Relaxed structures: Cu4SnSb

In Cu4SnSb, one Sn atom in 4 was replaced by Mg or As. All runs used one cell of 24 atoms, in which the atoms and the lattice relaxed.

Mg substituting for Sn in Cu4SnSb (F-43m), 1 in 4, relaxed in r2SCAN (VASP):
{"group": "P-43m", "cell": {"a": 7.175}, "sites": [["Cu", "4e", 0.3757, 0.3757, 0.6243], ["Cu", "12i", 0.1248, 0.1248, 0.6272], ["Mg", "1a", 0, 0, 0], ["Sb", "4e", 0.2346, 0.2346, 0.2346], ["Sn", "3c", 0, 0.5, 0.5]]}

Mg substituting for Sn in Cu4SnSb (F-43m), 1 in 4, relaxed in PBEsol (GPAW):
{"group": "P-43m", "cell": {"a": 7.144}, "sites": [["Cu", "4e", 0.3754, 0.3754, 0.6246], ["Cu", "12i", 0.1246, 0.1246, 0.627], ["Mg", "1a", 0, 0, 0], ["Sb", "4e", 0.2377, 0.2377, 0.2377], ["Sn", "3c", 0, 0.5, 0.5]]}

As substituting for Sn in Cu4SnSb (F-43m), 1 in 4, relaxed in r2SCAN (VASP):
{"group": "P-43m", "cell": {"a": 7.187}, "sites": [["As", "1a", 0, 0, 0], ["Cu", "4e", 0.3761, 0.3761, 0.6239], ["Cu", "12i", 0.1266, 0.1266, 0.6234], ["Sb", "4e", 0.2356, 0.2356, 0.2356], ["Sn", "3c", 0, 0.5, 0.5]]}

As substituting for Sn in Cu4SnSb (F-43m), 1 in 4, relaxed in PBEsol (GPAW):
{"group": "P-43m", "cell": {"a": 7.15}, "sites": [["As", "1a", 0, 0, 0], ["Cu", "4e", 0.3756, 0.3756, 0.6244], ["Cu", "12i", 0.1255, 0.1255, 0.625], ["Sb", "4e", 0.2381, 0.2381, 0.2381], ["Sn", "3c", 0, 0.5, 0.5]]}
